Relaxed structures: Fe3CoPt4

A uniaxial stress strained Fe3CoPt4 along [001]. Positive strain is tensile. Indices refer to the conventional cell of the ordered crystal (C2/m). On the tetragonal axes of the simpler crystal in which Fe and Co aren't told apart, [001] is of the type <101>. The atoms and the rest of the lattice relaxed, so that the only stress is the imposed one.

Fe3CoPt4 (C2/m), -0.5% uniaxial strain along [001], spin-polarized, relaxed in PBE (VASP):
{"group": "C2/m", "cell": {"a": 9.28, "b": 5.447, "c": 4.616, "beta": 107.97}, "sites": [["Co", "2b", 0, 0.5, 0], ["Fe", "2a", 0, 0, 0], ["Fe", "4i", 0.247, 0.5, 0.4937], ["Pt", "4e", 0.25, 0.25, 0], ["Pt", "4h", 0, 0.2509, 0.5]]}

Fe3CoPt4 (C2/m), +0.5% uniaxial strain along [001], spin-polarized, relaxed in PBE (VASP):
{"group": "C2/m", "cell": {"a": 9.277, "b": 5.431, "c": 4.662, "beta": 108.37}, "sites": [["Co", "2b", 0, 0.5, 0], ["Fe", "2a", 0, 0, 0], ["Fe", "4i", 0.2469, 0.5, 0.4932], ["Pt", "4e", 0.25, 0.25, 0], ["Pt", "4h", 0, 0.2508, 0.5]]}

Fe3CoPt4 (C2/m), +1% uniaxial strain along [001], spin-polarized, relaxed in PBE (VASP):
{"group": "C2/m", "cell": {"a": 9.274, "b": 5.423, "c": 4.685, "beta": 108.56}, "sites": [["Co", "2b", 0, 0.5, 0], ["Fe", "2a", 0, 0, 0], ["Fe", "4i", 0.2469, 0.5, 0.4929], ["Pt", "4e", 0.25, 0.25, 0], ["Pt", "4h", 0, 0.2508, 0.5]]}

Fe3CoPt4 (C2/m), +1% uniaxial strain along [001], other dimensions held, spin-polarized, relaxed in PBE (VASP):
{"group": "C2/m", "cell": {"a": 9.288, "b": 5.438, "c": 4.685, "beta": 108.34}, "sites": [["Co", "2b", 0, 0.5, 0], ["Fe", "2a", 0, 0, 0], ["Fe", "4i", 0.2469, 0.5, 0.493], ["Pt", "4e", 0.25, 0.25, 0], ["Pt", "4h", 0, 0.2508, 0.5]]}
